Crystal record: W4Rh5Zn (P4/mmm)

The starting structure is a calculated one from the Alexandria database (agm006117691).

How was it computed?
r2SCAN: meta-GGA DFT (our DFT code), gave the structure
PBEsol: plane-wave DFT (our DFT code), relaxed for itself
PET-MAD-S 1.6: machine-learned potential, relaxed for itself
HISS: hybrid DFT (our DFT code), at the r2SCAN geometry

Computing times, on virtual CPUs of a shared AMD EPYC server
Method | k-points | One run
r2SCAN (our DFT code) | 11×11×2 | 52 s on 1 CPU
r2SCAN (VASP) | 11×11×2 | not given
PBEsol (our DFT code) | 11×11×2 | 32 s on 1 CPU
r2SCAN+SOC (our DFT code) | 11×11×2 | 67 s on 2 CPUs
HSE06 (our DFT code) | 10×10×2 | 45 s on 6 CPUs
HISS (our DFT code) | 10×10×2 | 45 s on 6 CPUs
PET-MAD-S 1.6 | n/a | under 1 s on 1 CPU
One run is the wall time to compute the 10-atom cell from scratch, at fixed geometry with those k-points, plus any analysis of its bands, orbitals and charges, which differs between methods.

HISS tends to make a metal's bands too wide and its moments too large, so a GGA is often nearer to measurement. HISS is a doubly range-separated hybrid on PBE, with exact exchange only at middle range. The density of states is a broadened average over interpolated bands, and can be 20% or more from the value at the Fermi level itself.

Where are the atoms?
Tetragonal, P4/mmm (No. 123), with a = 2.758 Å, c = 18.887 Å
Zn 1b (0, 0, 1/2)
Rh 1c (1/2, 1/2, 0), 2h (1/2, 1/2, 0.2054), 2h (1/2, 1/2, 0.4063)
W 2g (0, 0, 0.1030), 2g (0, 0, 0.3091)

What is known of its stability?
At 0 K, PBEsol finds no imaginary vibration at the zone centre.

What does the calculation predict?
Property | r2SCAN | PBEsol | PET-MAD-S 1.6 | HISS
Formation energy (eV/atom) | −0.232 | −0.251 | −0.212 | n/a
Volume per atom (Å³) | 14.36 | 14.19 | 14.37 | n/a
Bulk modulus (GPa) | n/a | 288 | 248 | n/a
Density of states at E_F (states/eV per atom) | 0.44 | 0.47 | n/a | 0.35
Shear modulus (GPa) | n/a | 149 | 109 | n/a
Debye temperature from elasticity (K) | n/a | 426 | 367 | n/a
Highest phonon at Γ (cm⁻¹) | n/a | 241 | 236 | n/a

It has no band gap in r2SCAN, and the states at the Fermi level are mainly W d and Rh d. It has none in HSE06 or HISS either.